Crystal record: NbMoAs2 (Pc)

This crystal was modelled from NbAs (I41md) by making a 2 + 2 superlattice of Nb and Mo (110) planes.

The geometry is from r2SCAN (our DFT code, 500 eV cutoff) under symmetry constraints. Values from PBEsol (our DFT code) and the machine-learned potential PET-MAD-S 1.6 follow a separate relaxation.

Computing times, on virtual CPUs of a shared AMD EPYC server
Method | k-points | One run
r2SCAN (our DFT code) | 8×8×8 | 3.3 min on 1 CPU
PBEsol (our DFT code) | 8×8×8 | 2.3 min on 1 CPU
mBEEF (VASP) | 8×8×8 | not given
HSE12 (VASP) | 5×5×5 | not given
PET-MAD-S 1.6 | n/a | under 1 s on 1 CPU
One run is the wall time to compute the 8-atom cell from scratch, at fixed geometry with those k-points, plus any analysis of its bands, orbitals and charges, which differs between methods.

The density of states is a broadened average over interpolated bands, and can be 20% or more from the value at the Fermi level itself.

The crystal is monoclinic (Pc). Its primitive cell in extended XYZ format, in Å:
8
Lattice="-4.8273 0.0054 0 0 0 -4.8267 2.4201 -5.7858 0" pbc="T T T"
As 0.014 -4.829 -4.819
As -2.415 -4.827 -2.433
As -1.196 -1.936 -3.628
As -3.625 -1.934 -1.187
Mo -2.408 -5.766 -0.013
Mo -3.618 -2.873 -3.607
Nb 0.006 -5.762 -2.411
Nb -1.204 -2.869 -1.209

Property | r2SCAN | PBEsol | PET-MAD-S 1.6
Formation energy (eV/atom) | −0.514 | −0.503 | −0.516
Volume per atom (Å³) | 16.84 | 16.46 | 16.86
Bulk modulus (GPa) | 183 | 189 | 161
Density of states within 0.4 eV of E_F (states/eV per atom) | 0.49 | 0.51 | n/a
Shear modulus (GPa) | 102 | 101 | 94
Debye temperature from elasticity (K) | 452 | 448 | 433

It has no band gap in r2SCAN, and the states at the Fermi level are mainly Mo d and Nb d.

At 0 K, PBEsol finds no imaginary vibration at the zone centre.